Relaxed structures: FePtNi6

Biaxial strain was applied to FePtNi6 in the (010) plane. Positive strain is tensile. Indices refer to the conventional cell of the ordered crystal (Cmcm). On the cubic axes of the simpler crystal in which Fe and Pt aren't told apart, (010) is of the type {110}. The atoms and the rest of the lattice relaxed, so that the only stress is the imposed one.

FePtNi6 (Cmcm), -0.75% biaxial strain in the (010) plane, spin-polarized, relaxed in PBEsol:
{"group": "Cmcm", "cell": {"a": 7.05, "b": 10.085, "c": 4.983}, "sites": [["Fe", "4c", 0, 0.1242, 0.25], ["Ni", "4c", 0, 0.1218, 0.75], ["Ni", "4c", 0, 0.3714, 0.25], ["Ni", "8d", 0.25, 0.25, 0], ["Ni", "8e", 0.2402, 0, 0], ["Pt", "4c", 0, 0.3753, 0.75]]}

FePtNi6 (Cmcm), +0.75% biaxial strain in the (010) plane, spin-polarized, relaxed in PBEsol:
{"group": "Cmcm", "cell": {"a": 7.157, "b": 9.968, "c": 5.058}, "sites": [["Fe", "4c", 0, 0.1239, 0.25], ["Ni", "4c", 0, 0.1207, 0.75], ["Ni", "4c", 0, 0.3705, 0.25], ["Ni", "8d", 0.25, 0.25, 0], ["Ni", "8e", 0.241, 0, 0], ["Pt", "4c", 0, 0.3749, 0.75]]}

FePtNi6 (Cmcm), +1.5% biaxial strain in the (010) plane, spin-polarized, relaxed in PBEsol:
{"group": "Cmcm", "cell": {"a": 7.21, "b": 9.918, "c": 5.096}, "sites": [["Fe", "4c", 0, 0.1238, 0.25], ["Ni", "4c", 0, 0.1202, 0.75], ["Ni", "4c", 0, 0.3702, 0.25], ["Ni", "8d", 0.25, 0.25, 0], ["Ni", "8e", 0.2414, 0, 0], ["Pt", "4c", 0, 0.3747, 0.75]]}

FePtNi6 (Cmcm), +1.5% biaxial strain in the (010) plane, other dimensions held, spin-polarized, relaxed in PBEsol:
{"group": "Cmcm", "cell": {"a": 7.21, "b": 10.023, "c": 5.096}, "sites": [["Fe", "4c", 0, 0.1236, 0.25], ["Ni", "4c", 0, 0.1205, 0.75], ["Ni", "4c", 0, 0.3706, 0.25], ["Ni", "8d", 0.25, 0.25, 0], ["Ni", "8e", 0.2414, 0, 0], ["Pt", "4c", 0, 0.3746, 0.75]]}
